Monoclinic BiP3S6 from first principles

BiP3S6 was built from BiAs3S6 (P21/m) by replacing As by P.

How was it computed?
Structure relaxed by r2SCAN+D3(BJ) in our DFT code. Also run on that structure: the hybrid HSE06+D3(BJ) (VASP).

Computing times, on virtual CPUs of a shared AMD EPYC server
Method | k-points | One run
r2SCAN+D3(BJ) (our DFT code) | 2×6×2 | 83 s on 1 CPU
MS1 (VASP) | 2×6×2 | not given
GLLB-SC (GPAW) | 2×6×2 | not given
M06-HF (VASP) | 1×3×1 | not given
HSE06+D3(BJ) (VASP) | 1×3×1 | not given
One run is the wall time to compute the 20-atom cell from scratch, at fixed geometry with those k-points, plus any analysis of its bands, orbitals and charges, which differs between methods.

A machine-learned potential finds that this structure, once disturbed, distorts and gains at least 23 meV per atom. Spin-orbit coupling is left out of the properties listed below, though the crystal holds Bi. The formation energy's elemental references include orthorhombic P and the S8 molecule.

Where are the atoms?
data_BiP3S6
_symmetry_space_group_name_H-M 'P21/m'
_symmetry_Int_Tables_number 11
_cell_length_a 11.549
_cell_length_b 3.524
_cell_length_c 11.618
_cell_angle_alpha 90
_cell_angle_beta 112.17
_cell_angle_gamma 90
loop_
_atom_site_label
_atom_site_fract_x
_atom_site_fract_y
_atom_site_fract_z
S1 0.4849 0.25 0.1442
S2 0.8028 0.25 0.2315
S3 0.3907 0.25 0.5266
S4 0.0572 0.75 0.3926
S5 0.3021 0.75 0.2609
S6 0.1301 0.25 0.9853
P1 0.4549 0.25 0.3754
P2 0.128 0.25 0.6312
P3 0.3539 0.75 0.0997
Bi1 0.0128 0.25 0.1692

What does the calculation predict?
Method | Band gap (eV) | Formation energy (eV/atom) | Volume per atom (Å³) | Harmonic-mean electron mass (m_e)
r2SCAN+D3(BJ) | 0.50 | −0.161 | 21.90 | 0.382
HSE06+D3(BJ) | 0.95 | n/a | n/a | n/a

In r2SCAN+D3(BJ) the gap is indirect; the valence edge is mainly S p. M06-HF typically makes a semiconductor's gap 4.5 eV too wide. The hybrid M06-HF in the program VASP disagrees on the band gap, giving 4.92 eV.

What is known of its stability?
At 0 K, r2SCAN+D3(BJ) finds it unstable, with imaginary vibration at the zone centre (down to 162i cm⁻¹).